Relaxed structures: InN

Biaxial strain was applied to InN in the (0001) plane. Positive strain is tensile. The atoms and the rest of the lattice relaxed, so that the only stress is the imposed one.

InN (P63mc), -0.8% biaxial strain in the (0001) plane, relaxed in LDA (Quantum ESPRESSO):
{"group": "P6_3mc", "cell": {"a": 3.47, "c": 5.692}, "sites": [["In", "2b", "1/3", "2/3", 0.9998], ["N", "2b", "1/3", "2/3", 0.3752]]}

InN (P63mc), +0.8% biaxial strain in the (0001) plane, relaxed in LDA (Quantum ESPRESSO):
{"group": "P6_3mc", "cell": {"a": 3.526, "c": 5.618}, "sites": [["In", "2b", "1/3", "2/3", 0.9966], ["N", "2b", "1/3", "2/3", 0.3784]]}

InN (P63mc), +1.6% biaxial strain in the (0001) plane, relaxed in LDA (Quantum ESPRESSO):
{"group": "P6_3mc", "cell": {"a": 3.554, "c": 5.579}, "sites": [["In", "2b", "1/3", "2/3", 0.9949], ["N", "2b", "1/3", "2/3", 0.3801]]}

InN (P63mc), +1.6% biaxial strain in the (0001) plane, other dimensions held, relaxed in LDA (Quantum ESPRESSO):
{"group": "P6_3mc", "cell": {"a": 3.554, "c": 5.655}, "sites": [["In", "2b", "1/3", "2/3", 0.9965], ["N", "2b", "1/3", "2/3", 0.3785]]}
